Relaxed structures: LaY14Zr

One point defect at a time was put into LaY14Zr: Y vacancy (site 2 of 5); La-on-Y antisite (site 3 of 5); La-on-Y antisite (site 4 of 5). The perfect cell has 32 atoms. Its lattice was held, and the atoms relaxed.

A neutral Y vacancy (site 2 of 5) in LaY14Zr (P4/mmm), 32-atom cell, relaxed in r2SCAN:
{"group": "I4/mmm", "cell": {"a": 10.171, "c": 20.118}, "sites": [["La", "4d", 0, 0.5, 0.25], ["Y", "2a", 0, 0, 0], ["Y", "4c", 0, 0.5, 0], ["Y", "8f", 0.25, 0.25, 0.25], ["Y", "8h", 0.245, 0.245, 0], ["Y", "16n", 0, 0.2436, 0.3716], ["Y", "16n", 0, 0.2444, 0.1278], ["Zr", "4e", 0, 0, 0.2521]]}

A neutral Y vacancy (site 2 of 5) in LaY14Zr (P4/mmm), 32-atom cell, relaxed in PBEsol:
{"group": "I4/mmm", "cell": {"a": 9.927, "c": 19.673}, "sites": [["La", "4d", 0, 0.5, 0.25], ["Y", "2a", 0, 0, 0], ["Y", "4c", 0, 0.5, 0], ["Y", "8f", 0.25, 0.25, 0.25], ["Y", "8h", 0.2469, 0.2469, 0], ["Y", "16n", 0, 0.244, 0.3721], ["Y", "16n", 0, 0.2454, 0.1271], ["Zr", "4e", 0, 0, 0.2507]]}

A neutral La-on-Y antisite (site 3 of 5) in LaY14Zr (P4/mmm), 32-atom cell, relaxed in r2SCAN:
{"group": "Fmmm", "cell": {"a": 14.384, "b": 14.384, "c": 20.118}, "sites": [["La", "4b", 0, 0, 0.5], ["La", "8d", 0.25, 0, 0.25], ["Y", "4a", 0, 0, 0], ["Y", "8e", 0.25, 0.25, 0], ["Y", "8f", 0.25, 0.25, 0.25], ["Y", "8g", 0.2487, 0, 0], ["Y", "8h", 0, 0.2496, 0], ["Y", "8i", 0, 0, 0.2496], ["Y", "32p", 0.1218, 0.1286, 0.1283], ["Y", "32p", 0.122, 0.1286, 0.3713], ["Zr", "8c", 0, 0.25, 0.25]]}

A neutral La-on-Y antisite (site 3 of 5) in LaY14Zr (P4/mmm), 32-atom cell, relaxed in PBEsol:
{"group": "Fmmm", "cell": {"a": 14.039, "b": 14.039, "c": 19.673}, "sites": [["La", "4b", 0, 0, 0.5], ["La", "8d", 0.25, 0, 0.25], ["Y", "4a", 0, 0, 0], ["Y", "8e", 0.25, 0.25, 0], ["Y", "8f", 0.25, 0.25, 0.25], ["Y", "8g", 0.2492, 0, 0], ["Y", "8h", 0, 0.2494, 0], ["Y", "8i", 0, 0, 0.2498], ["Y", "32p", 0.122, 0.128, 0.1278], ["Y", "32p", 0.1224, 0.1283, 0.3719], ["Zr", "8c", 0, 0.25, 0.25]]}

A neutral La-on-Y antisite (site 4 of 5) in LaY14Zr (P4/mmm), 32-atom cell, relaxed in r2SCAN:
{"group": "Fmmm", "cell": {"a": 14.384, "b": 14.384, "c": 20.118}, "sites": [["La", "4a", 0, 0, 0], ["La", "8g", 0.2483, 0, 0.5], ["Y", "4b", 0, 0, 0.5], ["Y", "8c", 0, 0.25, 0.25], ["Y", "8d", 0.25, 0, 0.25], ["Y", "8e", 0.25, 0.25, 0], ["Y", "8f", 0.25, 0.25, 0.25], ["Y", "8i", 0, 0, 0.2505], ["Y", "32p", 0.1215, 0.1285, 0.3783], ["Y", "32p", 0.1228, 0.1282, 0.1223], ["Zr", "8h", 0, 0.2492, 0]]}

A neutral La-on-Y antisite (site 4 of 5) in LaY14Zr (P4/mmm), 32-atom cell, relaxed in PBEsol:
{"group": "Fmmm", "cell": {"a": 14.039, "b": 14.039, "c": 19.673}, "sites": [["La", "4a", 0, 0, 0], ["La", "8g", 0.2489, 0, 0.5], ["Y", "4b", 0, 0, 0.5], ["Y", "8c", 0, 0.25, 0.25], ["Y", "8d", 0.25, 0, 0.25], ["Y", "8e", 0.25, 0.25, 0], ["Y", "8f", 0.25, 0.25, 0.25], ["Y", "8i", 0, 0, 0.2501], ["Y", "32p", 0.1219, 0.1279, 0.3776], ["Y", "32p", 0.1229, 0.128, 0.1227], ["Zr", "8h", 0, 0.2496, 0]]}
